Relaxed structures: HfZr7N8

The amount of C in HfZr7N8 was varied, by putting it in place of one N atom (site 3 of 3) in cells of 32 and 16 atoms. In each cell the atoms and the lattice relaxed.

C substituting for N (site 3 of 3) in HfZr7N8 (C2/m), 6.25% C, relaxed in PBE:
32
Lattice="0 -6.504 0 5.6332 3.252 -0.0008 -3.7569 0 10.6043" pbc="T T T"
Zr -0.001 0 0.002
N 0.932 -4.846 1.304
N 3.743 -3.252 1.317
N 0.932 -1.658 1.304
N 3.78 0 1.29
Zr 1.86 0 2.645
Zr -0.934 -4.895 2.654
Zr 1.881 -3.252 2.662
Zr -0.934 -1.609 2.654
N -0.025 -3.252 3.991
N 2.827 -1.603 3.991
C 0.002 0 3.976
N 2.827 1.603 3.991
Hf -1.878 -3.252 5.299
Zr 0.932 -1.615 5.299
Zr -1.864 0 5.298
Zr 0.932 1.615 5.299
N -0.956 -4.846 6.62
N 1.875 -3.252 6.645
N -0.956 -1.658 6.62
N 1.911 0 6.62
Zr -0.006 0 7.941
Zr -2.817 -4.886 7.963
Zr 0.002 -3.252 7.975
Zr -2.817 -1.618 7.963
N -1.906 -3.252 9.293
N 0.95 -1.6 9.293
N -1.877 0 9.281
N 0.95 1.6 9.293
Zr -0.94 -4.877 10.592
Zr -0.94 -1.627 10.592
Hf 1.876 0 10.595

C substituting for N (site 3 of 3) in HfZr7N8 (C2/m), 12.5% C, relaxed in PBE:
16
Lattice="-1.88 0 5.3136 0 -6.5133 0 5.6412 3.2566 0.0005" pbc="T T T"
N 0.929 -4.848 1.314
N 3.751 -3.257 1.342
N 0.929 -1.665 1.314
N 3.792 0 1.3
Zr -0.934 -4.9 2.668
Zr 1.881 -3.257 2.675
Zr -0.934 -1.613 2.668
Zr 1.863 0 2.655
N -0.024 -3.257 4.001
N 2.833 -1.605 4.001
C 0.002 0 3.984
N 2.833 1.605 4.001
Zr 0.934 -1.619 5.301
Zr -1.865 0 5.309
Hf 3.763 0 5.305
Zr 0.934 1.619 5.301

C substituting for N (site 3 of 3) in HfZr7N8 (C2/m), 12.5% C, relaxed in r2SCAN:
16
Lattice="-1.876 0 5.3023 0 -6.5015 0 5.6303 3.2508 0.0008" pbc="T T T"
N 0.925 -4.832 1.309
N 3.741 -3.251 1.338
N 0.925 -1.67 1.309
N 3.792 0 1.296
Zr 1.855 0 2.649
Zr -0.93 -4.894 2.664
Zr 1.877 -3.251 2.672
Zr -0.93 -1.608 2.664
N -0.029 -3.251 3.995
N 2.83 -1.598 3.995
C 0.002 0 3.977
N 2.83 1.598 3.995
Zr 0.931 -1.614 5.288
Zr -1.858 0 5.298
Hf 3.756 0 5.293
Zr 0.931 1.614 5.288
